Relaxed structures from a DFT study of Ca on Si's site in SiC (F-43m)

They can include metastable forms, forms that only their symmetry keeps from distorting, and reference structures, such as a clean host or a free molecule. Many lattices were held, and may come from another functional.

A supercell with the defect (32 C, 1 Ca and 31 Si atoms, charge +1, net moment 3 μB), relaxed in r2SCAN:
64
Lattice="0 8.7081 0 -8.7081 0 0 0 0 8.7081" pbc="T T T"
Si -4.354 0.001 0
Ca 0 0.002 0.001
Si -2.22 2.221 0.006
Si -4.354 4.355 0
Si 0 4.355 0
Si -6.488 6.489 0.006
C -3.267 1.091 1.09
C -5.419 3.29 1.098
C -1.09 3.268 1.09
C -7.618 5.442 1.09
C -3.29 5.419 1.098
C -5.441 7.619 1.09
C -7.411 1.298 1.297
C -1.297 7.412 1.297
Si -2.22 0.006 2.22
Si -4.351 2.185 2.185
Si -0.006 2.221 2.221
Si -6.524 4.358 2.185
Si -2.185 4.352 2.185
Si -8.703 6.489 2.22
Si -4.357 6.524 2.185
Si -6.488 8.703 2.22
C -5.419 1.098 3.29
C -1.09 1.091 3.267
C -7.611 3.29 3.29
C -3.267 3.268 3.267
C -5.441 5.442 3.267
C -1.097 5.419 3.29
C -7.618 7.619 3.267
C -3.29 7.611 3.29
Si -4.354 0.001 4.354
Si 0 0.001 4.354
Si -6.524 2.185 4.357
Si -2.185 2.185 4.351
Si -4.354 4.355 4.354
Si 0 4.355 4.354
Si -6.524 6.524 4.351
Si -2.185 6.524 4.357
C -7.618 1.091 5.441
C -3.29 1.098 5.419
C -5.441 3.268 5.441
C -1.098 3.29 5.419
C -7.611 5.419 5.419
C -3.267 5.442 5.441
C -5.419 7.611 5.419
C -1.09 7.619 5.441
Si -6.488 0.006 6.488
Si -8.703 2.221 6.488
Si -4.357 2.185 6.524
Si -6.524 4.352 6.524
Si -2.185 4.358 6.524
Si -4.351 6.524 6.524
Si -0.006 6.489 6.488
Si -2.22 8.703 6.488
C -1.297 1.297 7.411
C -7.412 7.412 7.412
C -5.441 1.091 7.618
C -7.618 3.268 7.618
C -3.29 3.29 7.611
C -5.419 5.419 7.611
C -1.09 5.442 7.618
C -3.267 7.619 7.618
Si -6.488 2.221 8.703
Si -2.22 6.489 8.703

A supercell with the defect (108 C, 1 Ca and 107 Si atoms, charge +1, net moment 3 μB), relaxed in r2SCAN:
216
Lattice="0 13.0622 0 -13.0622 0 0 0 0 13.0622" pbc="T T T"
Si -8.702 0 -0.001
Si -4.36 0 -0.001
Si -6.531 2.18 -0.001
Si -2.223 2.226 0
Si -4.372 4.374 0.003
Si 0.001 4.36 -0.001
Si -10.881 6.531 -0.001
Si -6.531 6.531 0
Si -2.179 6.53 -0.001
Si -8.688 8.689 0.003
Si 0.001 8.701 -0.001
Si -10.835 10.838 0.001
Si -6.531 10.882 -0.001
Ca -0.016 13.045 0.016
C -7.619 1.09 1.089
C -3.268 1.091 1.09
C -9.761 3.301 1.096
C -5.446 3.269 1.09
C -1.09 3.269 1.09
C -11.972 5.443 1.089
C -3.269 5.446 1.09
C -7.611 5.45 1.091
C -9.792 7.616 1.09
C -5.45 7.611 1.091
C -1.089 7.619 1.089
C -11.971 9.793 1.09
C -7.615 9.793 1.09
C -3.302 9.76 1.099
C -9.793 11.971 1.09
C -5.443 11.972 1.089
C -11.765 1.296 1.297
C -1.319 11.743 1.319
Si -10.835 -0.001 2.223
Si -6.531 0 2.179
Si -2.234 0.01 2.234
Si -8.694 2.185 2.184
Si -4.362 2.185 2.183
Si 0 2.226 2.223
Si -10.876 4.368 2.184
Si -6.53 4.359 2.181
Si -2.183 4.362 2.183
Si -8.703 6.532 2.181
Si -4.358 6.53 2.181
Si 0.001 6.53 2.179
Si -10.876 8.7 2.183
Si -6.532 8.703 2.181
Si -2.185 8.691 2.185
Si -13.051 10.827 2.234
Si -8.699 10.879 2.183
Si -4.37 10.877 2.185
C -9.76 1.097 3.3
C -5.445 1.09 3.269
C -1.09 1.091 3.268
C -11.964 3.301 3.3
C -7.614 3.271 3.271
C -3.268 3.268 3.268
C -9.79 5.448 3.271
C -5.443 5.443 3.268
C -1.09 5.446 3.269
C -11.971 7.616 3.269
C -7.618 7.618 3.268
C -3.271 7.613 3.271
C -9.793 9.794 3.268
C -5.448 9.79 3.271
C -1.099 9.76 3.302
C -11.971 11.972 3.268
C -7.615 11.971 3.269
C -3.302 11.963 3.302
Si -4.374 0.004 4.374
Si 0.001 0 4.36
Si -10.876 2.185 4.367
Si -6.53 2.182 4.358
Si -2.183 2.185 4.362
Si -8.704 4.358 4.357
Si -4.357 4.358 4.357
Si -0.003 4.374 4.372
Si -10.88 6.532 4.358
Si -6.531 6.531 4.356
Si -2.181 6.53 4.358
Si -13.057 8.687 4.374
Si -8.704 8.705 4.357
Si -4.358 8.704 4.358
Si -10.876 10.878 4.362
Si -6.532 10.881 4.358
Si -2.185 10.877 4.37
Si -8.688 13.059 4.372
C -11.972 1.09 5.442
C -3.269 1.09 5.445
C -9.79 3.271 5.447
C -5.443 3.268 5.443
C -1.09 3.269 5.446
C -7.618 5.444 5.444
C -3.268 5.443 5.443
C -9.793 7.619 5.443
C -5.444 7.618 5.444
C -11.971 9.793 5.445
C -7.618 9.794 5.443
C -3.271 9.79 5.448
C -9.792 11.972 5.446
C -1.089 11.972 5.443
C -7.611 1.092 5.45
C -11.97 5.451 5.45
C -1.091 7.611 5.45
C -5.45 11.97 5.45
Si -10.881 0 6.531
Si -6.531 0 6.531
Si -2.179 0 6.531
Si -8.703 2.182 6.531
Si -4.358 2.182 6.53
Si 0.001 2.18 6.531
Si -10.88 4.358 6.531
Si -6.531 4.356 6.531
Si -2.181 4.359 6.53
Si -8.705 6.531 6.531
Si -4.356 6.531 6.531
Si 0 6.531 6.531
Si -10.88 8.704 6.53
Si -6.531 8.706 6.531
Si -2.181 8.703 6.532
Si -8.703 10.881 6.53
Si -4.358 10.881 6.532
Si 0.001 10.882 6.531
C -9.792 1.09 7.616
C -5.45 1.092 7.611
C -1.089 1.09 7.619
C -11.971 3.269 7.616
C -7.618 3.268 7.618
C -3.271 3.271 7.614
C -9.793 5.443 7.618
C -5.444 5.444 7.618
C -1.091 5.45 7.611
C -11.97 7.611 7.611
C -7.618 7.618 7.618
C -3.268 7.618 7.618
C -9.79 9.791 7.614
C -5.443 9.794 7.618
C -1.09 9.793 7.615
C -11.972 11.972 7.619
C -7.611 11.971 7.611
C -3.269 11.971 7.615
Si -8.688 0.003 8.688
Si 0.001 0 8.702
Si -10.878 2.183 8.7
Si -6.531 2.182 8.703
Si -2.184 2.185 8.694
Si -13.058 4.373 8.688
Si -8.704 4.357 8.704
Si -4.357 4.358 8.704
Si -10.88 6.53 8.703
Si -6.531 6.531 8.705
Si -2.181 6.531 8.703
Si -8.704 8.705 8.704
Si -4.357 8.705 8.704
Si -0.003 8.689 8.688
Si -10.876 10.878 8.694
Si -6.53 10.881 8.703
Si -2.183 10.879 8.699
Si -4.372 13.059 8.688
C -11.971 1.09 9.793
C -7.616 1.09 9.792
C -3.3 1.097 9.76
C -9.794 3.268 9.794
C -5.447 3.271 9.79
C -1.096 3.301 9.761
C -11.971 5.446 9.792
C -7.618 5.443 9.793
C -3.271 5.448 9.79
C -9.79 7.614 9.79
C -5.443 7.619 9.793
C -1.09 7.616 9.792
C -11.964 9.761 9.76
C -7.614 9.791 9.79
C -3.268 9.794 9.793
C -9.761 11.966 9.761
C -5.446 11.972 9.792
C -1.09 11.971 9.793
Si -10.837 0.002 10.837
Si -2.223 -0.001 10.835
Si -13.06 2.224 10.837
Si -0.001 10.838 10.835
Si -6.531 0 10.881
Si -8.7 2.183 10.878
Si -4.367 2.185 10.876
Si -10.878 4.361 10.878
Si -6.531 4.358 10.88
Si -2.184 4.368 10.876
Si -8.703 6.53 10.88
Si -4.358 6.532 10.88
Si 0.001 6.531 10.881
Si -10.876 8.695 10.876
Si -6.53 8.704 10.88
Si -2.183 8.7 10.876
Si -8.694 10.878 10.876
Si -4.362 10.878 10.876
C -1.297 1.296 11.766
C -11.765 11.764 11.765
C -9.793 1.09 11.971
C -5.442 1.09 11.972
C -11.971 3.268 11.971
C -7.616 3.269 11.971
C -3.3 3.301 11.964
C -9.792 5.446 11.971
C -1.089 5.443 11.972
C -5.45 5.451 11.97
C -11.972 7.62 11.972
C -7.611 7.611 11.97
C -3.269 7.616 11.971
C -9.76 9.761 11.964
C -5.445 9.793 11.971
C -1.09 9.793 11.971
C -7.619 11.972 11.972
C -3.268 11.972 11.971
Si -10.837 2.224 13.06
Si -8.688 4.373 13.058
Si -4.374 8.687 13.057
Si -2.234 10.827 13.051

A supercell with the defect (32 C, 1 Ca and 31 Si atoms, charge +1, net moment 3 μB), relaxed in HSE06 with r2SCAN's correction to the forces for the k-mesh:
64
Lattice="0 8.6873 0 -8.6873 0 0 0 0 8.6873" pbc="T T T"
Si -2.215 2.217 0.005
Si -6.469 6.47 0.005
C -3.259 1.085 1.087
C -5.405 3.28 1.094
C -1.087 3.257 1.087
C -7.6 5.426 1.087
C -3.281 5.404 1.094
C -5.427 7.598 1.087
C -7.393 1.292 1.294
C -1.293 7.392 1.293
Si -2.215 0.006 2.215
Si -4.339 2.179 2.177
Si -0.005 2.217 2.215
Si -6.506 4.346 2.177
Si -2.177 4.341 2.177
Si -8.678 6.47 2.215
Si -4.344 6.508 2.177
Si -6.468 8.68 2.215
C -5.405 1.093 3.282
C -1.087 1.085 3.259
C -7.592 3.28 3.282
C -3.259 3.257 3.259
C -5.428 5.426 3.259
C -1.094 5.404 3.281
C -7.6 7.598 3.259
C -3.281 7.591 3.281
Si -8.685 0 4.342
Si -4.341 -0.001 4.342
Si -6.506 2.179 4.344
Si -2.177 2.179 4.339
Si -8.686 4.344 4.342
Si -4.342 4.343 4.342
Si -6.506 6.508 4.339
Si -2.177 6.508 4.344
C -7.6 1.085 5.428
C -3.281 1.093 5.406
C -5.428 3.257 5.428
C -1.094 3.28 5.405
C -7.592 5.404 5.406
C -3.259 5.426 5.428
C -5.405 7.591 5.405
C -1.087 7.598 5.427
Si -6.468 0.006 6.468
Si -8.679 2.217 6.468
Si -4.344 2.179 6.506
Si -6.506 4.341 6.506
Si -2.177 4.346 6.506
Si -4.339 6.508 6.506
Si -0.005 6.47 6.469
Si -2.215 8.68 6.468
C -1.294 1.292 7.393
C -7.394 7.392 7.394
C -5.428 1.085 7.6
C -7.6 3.257 7.6
C -3.281 3.279 7.592
C -5.406 5.404 7.592
C -1.087 5.426 7.6
C -3.259 7.598 7.6
Ca -8.685 0.001 8.685
Si -4.342 0 8.685
Si -6.468 2.217 8.679
Si -8.685 4.343 8.685
Si -4.341 4.344 8.686
Si -2.214 6.47 8.678

A supercell with the defect (32 C, 1 Ca and 31 Si atoms, charge +1, net moment 3 μB), relaxed in PBEsol with r2SCAN's correction to the forces for the k-mesh:
64
Lattice="0 8.7165 0 -8.7165 0 0 0 0 8.7165" pbc="T T T"
Si -2.219 2.22 0.005
Si -6.494 6.495 0.005
C -3.271 1.088 1.091
C -5.423 3.291 1.1
C -1.091 3.268 1.091
C -7.626 5.443 1.091
C -3.293 5.421 1.1
C -5.446 7.623 1.091
C -7.418 1.296 1.298
C -1.292 7.422 1.292
Si -2.215 0.004 2.215
Si -4.353 2.185 2.184
Si -0.005 2.22 2.22
Si -6.529 4.361 2.184
Si -2.184 4.355 2.184
Si -8.71 6.499 2.215
Si -4.359 6.53 2.184
Si -6.494 8.709 2.22
C -5.424 1.097 3.293
C -1.091 1.088 3.271
C -7.617 3.29 3.293
C -3.27 3.268 3.27
C -5.446 5.444 3.271
C -1.1 5.421 3.293
C -7.626 7.623 3.271
C -3.293 7.614 3.293
Si -8.715 -0.001 4.357
Si -4.356 0.001 4.356
Si -6.529 2.186 4.359
Si -2.184 2.185 4.353
Si -8.713 4.358 4.356
Si -4.356 4.358 4.356
Si -6.529 6.53 4.353
Si -2.184 6.53 4.359
C -7.625 1.089 5.445
C -3.293 1.097 5.424
C -5.446 3.268 5.446
C -1.1 3.291 5.423
C -7.617 5.421 5.424
C -3.27 5.444 5.446
C -5.423 7.614 5.423
C -1.091 7.623 5.446
Si -6.493 0.006 6.493
Si -8.708 2.221 6.493
Si -4.359 2.186 6.529
Si -6.529 4.355 6.529
Si -2.184 4.361 6.529
Si -4.353 6.53 6.529
Si -0.005 6.495 6.495
Si -2.219 8.709 6.494
C -1.298 1.296 7.418
C -7.419 7.417 7.419
C -5.445 1.089 7.625
C -7.625 3.269 7.625
C -3.293 3.29 7.617
C -5.424 5.421 7.617
C -1.091 5.443 7.626
C -3.271 7.623 7.626
Ca -8.708 0.006 8.709
Si -4.357 -0.001 8.715
Si -6.493 2.221 8.708
Si -8.715 4.358 8.715
Si -4.356 4.358 8.713
Si -2.215 6.499 8.71
